Relaxed structures: NbP

One point defect at a time was put into NbP: Nb vacancy; Nb interstitial. The perfect cell has 36 atoms. Its lattice was held, and the atoms relaxed.

A neutral Nb interstitial in NbP (I41md), 36-atom cell, relaxed in PBEsol (VASP):
37
Lattice="4.9783 -4.9783 5.6414 4.9783 4.9783 -5.6414 4.9783 4.9783 5.6414" pbc="T T T"
P 5.018 4.987 -4.738
Nb 6.663 4.959 -2.857
P 5.018 3.328 -1.922
P 6.86 6.638 -1.101
Nb 4.956 1.659 -0.05
Nb 1.71 1.659 0.023
Nb 8.341 1.659 -0.033
Nb 8.264 4.884 0.09
P 6.633 0.077 0.843
P 6.633 3.242 0.843
P 3.339 -0.039 0.893
P 9.997 3.311 0.903
P 9.951 6.638 0.934
P 6.638 6.638 1.152
Nb 5.077 -0.236 2.667
Nb 5.077 3.555 2.667
Nb 8.284 -0.051 2.753
Nb 11.641 3.339 2.785
Nb 8.284 3.37 2.753
Nb 11.634 6.638 2.798
Nb 8.363 6.638 2.855
P 6.69 1.659 3.607
P 9.774 1.659 3.577
P 3.313 -1.664 3.728
P 9.996 4.969 3.72
P 6.697 -1.707 3.768
P 6.697 5.026 3.768
Nb 4.248 1.659 4.083
Nb 6.634 0.031 5.58
Nb 9.997 0.068 5.583
Nb 6.634 3.288 5.58
Nb 9.997 3.251 5.583
Nb 13.242 3.413 5.732
P 8.317 -1.62 6.534
P 8.293 1.659 6.544
Nb 9.924 1.659 8.497
P 8.291 0.005 9.369
